Relaxed structures: La4Al2O

In La4Al2O, a fraction x of the Al atoms was replaced by In. Every composition used one cell of 7 atoms with 2 of these sites, and the atoms and the lattice relaxed.

La4Al2O (I4/mmm), relaxed in r2SCAN+D3(BJ) (our DFT code):
{"group": "I4/mmm", "cell": {"a": 4.883, "c": 16.672}, "sites": [["Al", "4e", 0, 0, 0.3655], ["La", "4c", 0, 0.5, 0], ["La", "4e", 0, 0, 0.1755], ["O", "2a", 0, 0, 0]]}

La4Al2O (I4/mmm), relaxed in TM (VASP):
{"group": "I4/mmm", "cell": {"a": 4.879, "c": 16.437}, "sites": [["Al", "4e", 0, 0, 0.3663], ["La", "4c", 0, 0.5, 0], ["La", "4e", 0, 0, 0.1737], ["O", "2a", 0, 0, 0]]}

La4Al2O (I4/mmm), relaxed in HISS (our DFT code):
{"group": "I4/mmm", "cell": {"a": 4.882, "c": 17.04}, "sites": [["Al", "4e", 0, 0, 0.3656], ["La", "4c", 0, 0.5, 0], ["La", "4e", 0, 0, 0.177], ["O", "2a", 0, 0, 0]]}

La4AlInO (I4mm), relaxed in PBEsol (our DFT code):
{"group": "I4mm", "cell": {"a": 4.874, "c": 16.542}, "sites": [["Al", "2a", 0, 0, 0.3653], ["In", "2a", 0, 0, 0.6376], ["La", "2a", 0, 0, 0.1732], ["La", "2a", 0, 0, 0.8311], ["La", "4b", 0, 0.5, 0.4972], ["O", "2a", 0, 0, 0.9983]]}

La4AlInO (I4mm), relaxed in r2SCAN+D3(BJ) (our DFT code):
{"group": "I4mm", "cell": {"a": 4.865, "c": 17.347}, "sites": [["Al", "2a", 0, 0, 0.3685], ["In", "2a", 0, 0, 0.6389], ["La", "2a", 0, 0, 0.1886], ["La", "2a", 0, 0, 0.829], ["La", "4b", 0, 0.5, 0.4973], ["O", "2a", 0, 0, 0.9804]]}

La4AlInO (I4mm), relaxed in HISS (our DFT code):
{"group": "I4mm", "cell": {"a": 4.879, "c": 17.6}, "sites": [["Al", "2a", 0, 0, 0.3699], ["In", "2a", 0, 0, 0.6391], ["La", "2a", 0, 0, 0.1898], ["La", "2a", 0, 0, 0.83], ["La", "4b", 0, 0.5, 0.4965], ["O", "2a", 0, 0, 0.9782]]}

La4AlInO (I4mm), relaxed in HSE06 (our DFT code):
{"group": "I4mm", "cell": {"a": 4.874, "c": 17.542}, "sites": [["Al", "2a", 0, 0, 0.3698], ["In", "2a", 0, 0, 0.6391], ["La", "2a", 0, 0, 0.1899], ["La", "2a", 0, 0, 0.8295], ["La", "4b", 0, 0.5, 0.4964], ["O", "2a", 0, 0, 0.9788]]}

La4In2O (I4/mmm), relaxed in r2SCAN+D3(BJ) (our DFT code):
{"group": "I4/mmm", "cell": {"a": 4.909, "c": 17.313}, "sites": [["In", "4e", 0, 0, 0.3627], ["La", "4c", 0, 0.5, 0], ["La", "4e", 0, 0, 0.1752], ["O", "2a", 0, 0, 0]]}

La4In2O (I4/mmm), relaxed in HISS (our DFT code):
{"group": "I4/mmm", "cell": {"a": 4.917, "c": 17.579}, "sites": [["In", "4e", 0, 0, 0.3631], ["La", "4c", 0, 0.5, 0], ["La", "4e", 0, 0, 0.1758], ["O", "2a", 0, 0, 0]]}
